Relaxed structures: Ca3Cu2O4Cl2

Films of Ca3Cu2O4Cl2 with (101) faces were cut to different thicknesses. Each has the bulk's composition, and bare surfaces. Indices refer to the conventional cell of the ordered crystal (I4/mmm). The in-plane lattice was held at the bulk's, and all atoms relaxed.

Ca3Cu2O4Cl2 (I4/mmm), relaxed in PBE (Quantum ESPRESSO):
{"group": "I4/mmm", "cell": {"a": 3.876, "c": 21.816}, "sites": [["Ca", "2a", 0, 0, 0], ["Ca", "4e", 0, 0, 0.1454], ["Cl", "4e", 0, 0, 0.3002], ["Cu", "4e", 0, 0, 0.43], ["O", "8g", 0, 0.5, 0.074]]}

The (101) surface of Ca3Cu2O4Cl2 (I4/mmm), 3.8 Å film, relaxed in PBE (Quantum ESPRESSO):
11
Lattice="3.876 0 0 -1.938 11.0829 0 0 0 16.2855" pbc="T T F"
O 0 0.887 6.37
Cu 1.938 0.916 6.351
Cl 1.938 4.31 6.729
Ca 0 2.694 7.849
O 0 8.646 8.017
Ca 1.938 10.411 8.143
O 1.938 1.092 8.269
Ca 1.938 7.045 8.436
Cl 0 5.429 9.557
Cu 0 8.823 9.935
O 1.938 8.852 9.916

The (101) surface of Ca3Cu2O4Cl2 (I4/mmm), 7.6 Å film, relaxed in PBE (Quantum ESPRESSO):
22
Lattice="3.876 0 0 -1.938 11.0829 0 0 0 20.1053" pbc="T T F"
Cu 1.938 0.882 6.314
O 0 0.89 6.418
Cl 1.938 4.25 7.01
O 0 8.511 7.905
Ca 1.938 7.025 8.047
Ca 0 2.451 8.187
Ca 1.938 10.311 8.151
O 1.938 0.769 8.351
Cl 0 5.801 9.678
Cu 0 8.477 9.855
O 1.938 8.527 9.87
O 0 0.54 10.236
Cu 1.938 0.59 10.25
Cl 1.938 3.266 10.428
O 0 8.298 11.755
Ca 1.938 6.616 11.918
Ca 1.938 9.839 11.955
Ca 0 2.042 12.059
O 1.938 0.556 12.2
Cl 0 4.817 13.095
O 1.938 8.177 13.688
Cu 0 8.185 13.791

The (101) surface of Ca3Cu2O4Cl2 (I4/mmm), 11.5 Å film, relaxed in PBE (Quantum ESPRESSO):
33
Lattice="3.876 0 0 -1.938 11.0829 0 0 0 23.9251" pbc="T T F"
Cu 1.938 0.931 6.345
O 0 0.878 6.471
Cl 1.938 4.15 7.063
O 0 8.446 7.863
Ca 1.938 6.955 7.973
Ca 1.938 10.27 8.114
Ca 0 2.383 8.31
O 1.938 0.74 8.351
Cl 0 5.646 9.599
Cu 0 8.422 9.8
O 1.938 8.359 9.83
O 0 0.429 10.24
Cu 1.938 0.443 10.234
Cl 1.938 3.149 10.699
Ca 1.938 6.601 11.629
O 0 8.181 11.719
Ca 1.938 9.739 11.963
O 1.938 0.214 12.206
Ca 0 1.794 12.296
Cl 0 5.246 13.226
Cu 0 7.952 13.691
O 1.938 7.966 13.685
O 0 0.036 14.095
Cu 0 11.056 14.125
Cl 1.938 2.749 14.327
Ca 1.938 6.012 15.616
O 0 7.655 15.574
Ca 1.938 9.208 15.811
Ca 0 1.44 15.952
O 0 11.032 16.062
Cl 0 4.245 16.862
O 1.938 7.517 17.454
Cu 0 7.464 17.58
